Relaxed structures: BeZnS2

One point defect at a time was put into strained BeZnS2: S-on-Be antisite; Be-on-S antisite (next to 3 Be and 1 Zn); Be-on-Zn antisite. The perfect cell has 36 atoms. Its lattice was held, and the atoms relaxed.

BeZnS2 (P3m1), under -3% of biaxial strain in the (0001) plane, relaxed in PBE (VASP):
{"group": "P3m1", "cell": {"a": 3.531, "c": 6.112}, "sites": [["Be", "1b", "1/3", "2/3", 0.4974], ["S", "1b", "1/3", "2/3", 0.1544], ["S", "1c", "2/3", "1/3", 0.609], ["Zn", "1c", "2/3", "1/3", 0.9892]]}

A neutral S-on-Be antisite in BeZnS2 (P3m1), under -3% of biaxial strain in the (0001) plane, 36-atom cell, relaxed in PBE (VASP):
36
Lattice="5.296 -3.0576 6.1119 5.296 3.0576 -6.1119 0 6.1152 6.1119" pbc="T T T"
S 5.27 5.11 -3.74
S 1.751 1.039 -0.991
S 8.831 1.04 -0.987
S 3.503 4.078 -0.993
S 7.038 4.079 -0.963
S 5.242 7.164 -0.959
S 5.309 1.019 -0.657
Zn 5.255 5.113 -0.016
Zn 3.425 2.099 0.073
Zn 7.177 2.086 0.133
S 8.658 -0.923 2.295
S 1.995 -0.843 2.287
S 5.256 4.797 2.276
S 5.29 -1.023 2.409
S 3.506 2.049 2.388
S 7.062 2.044 2.411
S 1.739 5.11 2.372
S 8.802 5.11 2.363
Be 8.779 0.982 3.012
Be 7.058 4.031 3.046
Be 5.288 1.023 3.06
Be 1.748 1.096 3.063
Be 3.455 4.051 3.061
S 5.852 6.81 3.402
S 3.517 4.099 5.15
S 7.043 4.063 5.124
S 5.275 1.031 5.153
Zn 1.726 5.119 6.101
Zn 5.291 -1.012 6.164
Zn 7.051 2.04 6.164
Zn 3.509 2.053 6.156
Zn 5.313 4.98 6.242
Zn 8.748 5.139 6.172
Be 7.069 4.134 9.125
Be 5.272 1.032 9.156
Be 3.569 4.1 9.16

A neutral Be-on-S antisite (next to 3 Be and 1 Zn) in BeZnS2 (P3m1), under -3% of biaxial strain in the (0001) plane, 36-atom cell, spin-polarized, relaxed in PBE (VASP):
{"group": "R3m", "cell": {"a": 10.592, "c": 18.336}, "sites": [["Be", "3a", 0, 0, 0.0224], ["Be", "9b", 0.2115, 0.4229, 0.7265], ["Be", "9b", 0.2215, 0.1108, 0.7224], ["Be", "9b", 0.2221, 0.4442, 0.0565], ["S", "3a", 0, 0, 0.3518], ["S", "3a", 0, 0, 0.6841], ["S", "9b", 0.2176, 0.1088, 0.8358], ["S", "9b", 0.2216, 0.4433, 0.8377], ["S", "9b", 0.2217, 0.4434, 0.1704], ["S", "18c", 0.0002, 0.3343, 0.0184], ["Zn", "3a", 0, 0, 0.2249], ["Zn", "3a", 0, 0, 0.5576], ["Zn", "3a", 0, 0, 0.9016], ["Zn", "18c", 0.0042, 0.3348, 0.5582]]}

A neutral Be-on-Zn antisite in BeZnS2 (P3m1), under -3% of biaxial strain in the (0001) plane, 36-atom cell, relaxed in PBE (VASP):
{"group": "R3m", "cell": {"a": 10.592, "c": 18.336}, "sites": [["Be", "3a", 0, 0, 0.8866], ["Be", "9b", 0.2193, 0.1096, 0.0537], ["Be", "9b", 0.2202, 0.1101, 0.7256], ["Be", "9b", 0.2222, 0.1111, 0.3903], ["S", "3a", 0, 0, 0.0086], ["S", "3a", 0, 0, 0.3528], ["S", "3a", 0, 0, 0.6866], ["S", "9b", 0.2073, 0.1037, 0.8419], ["S", "9b", 0.2208, 0.1104, 0.169], ["S", "9b", 0.2221, 0.4442, 0.1716], ["S", "18c", 0.0011, 0.3335, 0.3532], ["Zn", "3a", 0, 0, 0.2259], ["Zn", "3a", 0, 0, 0.5599], ["Zn", "18c", 0.0011, 0.3321, 0.8923]]}
